Relaxed structures: Sc6GeS5

Films of Sc6GeS5 with (010) faces were cut to different thicknesses. Each has the bulk's composition, and bare surfaces. Indices refer to the conventional cell of the ordered crystal (C2/m). On the cubic axes of the simpler crystal in which S and Ge aren't told apart, (010) is of the type {110}. The in-plane lattice was held at the bulk's, and all atoms relaxed.

Sc6GeS5 (C2/m), relaxed in r2SCAN+SOC:
{"group": "C2/m", "cell": {"a": 6.447, "b": 11.176, "c": 6.453, "beta": 109.45}, "sites": [["Ge", "2a", 0, 0, 0], ["S", "2d", 0, 0.5, 0.5], ["S", "4g", 0, 0.3332, 0], ["S", "4h", 0, 0.1673, 0.5], ["Sc", "4i", 0.2496, 0, 0.751], ["Sc", "8j", 0.2492, 0.1661, 0.2495]]}

The (010) surface of Sc6GeS5 (C2/m), 5.5 Å film, relaxed in r2SCAN:
12
Lattice="6.4523 -0.0003 0 -2.1459 6.0779 0 0 0 16.6955" pbc="T T F"
S 0 0 6.447
S 2.153 3.039 6.447
Sc 4.263 1.463 6.664
Sc 0.044 4.615 6.664
S 3.226 0 8.348
Sc 1.09 1.51 8.348
Ge -1.073 3.039 8.348
Sc 3.216 4.568 8.348
Sc 4.263 1.463 10.032
Sc 0.044 4.615 10.032
S 0 0 10.248
S 2.153 3.039 10.248

The (010) surface of Sc6GeS5 (C2/m), 5.5 Å film, relaxed in PBEsol:
12
Lattice="6.3748 0.0009 0 -2.1189 6.0013 0 0 0 16.6955" pbc="T T F"
S 0 0 6.458
S 2.128 3.001 6.458
Sc 4.21 1.443 6.668
Sc 0.046 4.559 6.668
S 3.187 0 8.348
Sc 1.091 1.482 8.348
Ge -1.059 3.001 8.348
Sc 3.165 4.52 8.348
Sc 4.21 1.443 10.027
Sc 0.046 4.559 10.027
S 0 0 10.237
S 2.128 3.001 10.237

The (010) surface of Sc6GeS5 (C2/m), 5.5 Å film, relaxed in r2SCAN+SOC:
12
Lattice="6.453 -0.0004 0 -2.1462 6.0795 0 0 0 16.6955" pbc="T T F"
S 0 0 6.447
S 2.153 3.04 6.448
Sc 4.263 1.463 6.664
Sc 0.044 4.616 6.664
S 3.227 0 8.348
Sc 1.09 1.511 8.348
Ge -1.073 3.04 8.348
Sc 3.217 4.568 8.348
Sc 4.263 1.463 10.031
Sc 0.044 4.616 10.031
S 0 0 10.248
S 2.153 3.04 10.248

The (010) surface of Sc6GeS5 (C2/m), 11.0 Å film, relaxed in r2SCAN:
24
Lattice="6.4523 -0.0003 0 -2.1459 6.0779 0 0 0 22.2077" pbc="T T F"
S 0 0 6.392
S 2.153 3.039 6.392
Sc 4.234 1.422 6.641
Sc 0.072 4.656 6.641
Sc 1.085 1.515 8.222
Sc 3.222 4.562 8.222
Ge -1.073 3.039 8.272
S 3.226 0 8.406
S 0 0 10.157
Sc 4.3 1.515 10.167
S 2.153 3.039 10.15
Sc 0.007 4.563 10.167
Sc 1.079 1.524 12.041
Sc 3.227 4.554 12.041
S 3.226 0 12.057
S -1.073 3.039 12.05
S 2.153 3.039 13.801
Ge 0 0 13.936
Sc 4.295 1.523 13.986
Sc 0.012 4.554 13.986
Sc 1.145 1.617 15.566
Sc 3.161 4.461 15.566
S 3.226 0 15.815
S -1.073 3.039 15.816

The (010) surface of Sc6GeS5 (C2/m), 11.0 Å film, relaxed in PBEsol:
24
Lattice="6.3748 0.0009 0 -2.1189 6.0013 0 0 0 22.2077" pbc="T T F"
S 0 0 6.44
S 2.128 3.001 6.443
Sc 4.197 1.424 6.7
Sc 0.059 4.579 6.7
Sc 1.089 1.483 8.281
Ge -1.059 3.001 8.34
Sc 3.167 4.52 8.281
S 3.187 0 8.43
S 0 0 10.169
Sc 4.237 1.484 10.217
S 2.128 3.001 10.15
Sc 0.019 4.518 10.217
Sc 1.079 1.518 11.99
S -1.059 3.001 12.038
Sc 3.177 4.484 11.99
S 3.187 0 12.058
S 2.128 3.001 13.778
Ge 0 0 13.867
Sc 4.226 1.519 13.926
Sc 0.029 4.483 13.926
Sc 1.118 1.578 15.508
Sc 3.138 4.424 15.508
S 3.187 0 15.765
S -1.059 3.001 15.767

The (010) surface of Sc6GeS5 (C2/m), 11.0 Å film, relaxed in r2SCAN+SOC:
24
Lattice="6.453 -0.0004 0 -2.1462 6.0795 0 0 0 22.2077" pbc="T T F"
S 0 0 6.392
S 2.153 3.04 6.393
Sc 4.236 1.424 6.643
Sc 0.071 4.655 6.643
Sc 1.084 1.516 8.222
Sc 3.222 4.563 8.222
Ge -1.073 3.04 8.275
S 3.227 0 8.404
S 2.153 3.04 10.15
S 0 0 10.157
Sc 4.3 1.515 10.169
Sc 0.006 4.564 10.169
Sc 1.08 1.524 12.039
Sc 3.227 4.555 12.039
S 3.227 0 12.058
S -1.073 3.04 12.051
S 2.153 3.04 13.804
Ge 0 0 13.932
Sc 4.295 1.524 13.985
Sc 0.011 4.556 13.985
Sc 1.144 1.615 15.565
Sc 3.163 4.464 15.565
S 3.227 0 15.815
S -1.073 3.04 15.815

The (010) surface of Sc6GeS5 (C2/m), 16.5 Å film, relaxed in r2SCAN:
36
Lattice="6.4523 -0.0003 0 -2.1459 6.0779 0 0 0 27.7199" pbc="T T F"
S 0 0 6.359
S 2.153 3.039 6.361
Sc 4.241 1.431 6.612
Sc 0.066 4.646 6.612
Sc 1.084 1.514 8.189
Ge -1.073 3.039 8.243
Sc 3.223 4.564 8.189
S 3.226 0 8.357
S 0 0 10.122
Sc 4.294 1.515 10.132
S 2.153 3.039 10.131
Sc 0.012 4.563 10.132
S 3.226 0 12.006
Sc 1.073 1.514 12.002
S -1.073 3.039 11.997
Sc 3.233 4.564 12.002
Ge 0 0 13.86
Sc 4.311 1.51 13.86
S 2.153 3.039 13.86
Sc -0.005 4.568 13.86
S 3.226 0 15.714
Sc 1.073 1.514 15.718
S -1.073 3.039 15.723
Sc 3.233 4.564 15.718
S 0 0 17.597
Sc 4.294 1.515 17.588
S 2.153 3.039 17.589
Sc 0.012 4.563 17.588
S 3.226 0 19.363
Sc 1.084 1.514 19.531
Ge -1.073 3.039 19.477
Sc 3.223 4.564 19.531
Sc 4.241 1.431 21.108
Sc 0.066 4.646 21.108
S 0 0 21.361
S 2.153 3.039 21.359

The (010) surface of Sc6GeS5 (C2/m), 16.5 Å film, relaxed in PBEsol:
36
Lattice="6.3748 0.0009 0 -2.1189 6.0013 0 0 0 27.7199" pbc="T T F"
S 0 0 6.443
S 2.128 3.001 6.445
Sc 4.198 1.425 6.7
Sc 0.058 4.577 6.7
Sc 1.087 1.483 8.281
Ge -1.059 3.001 8.338
Sc 3.169 4.52 8.281
S 3.187 0 8.42
S 0 0 10.173
Sc 4.234 1.483 10.204
S 2.128 3.001 10.17
Sc 0.022 4.519 10.204
S 3.187 0 12.044
Sc 1.07 1.508 12.009
S -1.059 3.001 12.02
Sc 3.186 4.495 12.009
Ge 0 0 13.86
Sc 4.245 1.509 13.86
S 2.128 3.001 13.86
Sc 0.01 4.493 13.86
S 3.187 0 15.676
Sc 1.07 1.508 15.711
S -1.059 3.001 15.7
Sc 3.186 4.495 15.711
S 0 0 17.547
Sc 4.234 1.483 17.516
Sc 0.022 4.519 17.516
S 2.128 3.001 17.55
S 3.187 0 19.3
Sc 1.087 1.483 19.439
Ge -1.059 3.001 19.382
Sc 3.169 4.52 19.439
Sc 4.198 1.425 21.02
Sc 0.058 4.577 21.02
S 0 0 21.277
S 2.128 3.001 21.275

The (010) surface of Sc6GeS5 (C2/m), 16.5 Å film, relaxed in r2SCAN+SOC:
36
Lattice="6.453 -0.0004 0 -2.1462 6.0795 0 0 0 27.7199" pbc="T T F"
S 0 0 6.359
S 2.153 3.04 6.362
Sc 4.242 1.433 6.613
Sc 0.065 4.646 6.613
Sc 1.083 1.514 8.19
Ge -1.073 3.04 8.246
Sc 3.223 4.565 8.19
S 3.227 0 8.357
S 0 0 10.123
Sc 4.295 1.515 10.133
S 2.153 3.04 10.132
Sc 0.012 4.564 10.133
S 3.227 0 12.007
Sc 1.073 1.514 12.002
S -1.073 3.04 11.997
Sc 3.234 4.565 12.002
Ge 0 0 13.86
Sc 4.312 1.51 13.86
S 2.153 3.04 13.86
Sc -0.005 4.569 13.86
S 3.227 0 15.713
Sc 1.073 1.514 15.718
S -1.073 3.04 15.723
Sc 3.234 4.565 15.718
S 0 0 17.597
Sc 4.295 1.515 17.587
S 2.153 3.04 17.588
Sc 0.012 4.564 17.587
S 3.227 0 19.362
Sc 1.083 1.514 19.53
Ge -1.073 3.04 19.474
Sc 3.223 4.565 19.53
Sc 4.242 1.433 21.107
Sc 0.065 4.646 21.107
S 0 0 21.36
S 2.153 3.04 21.358
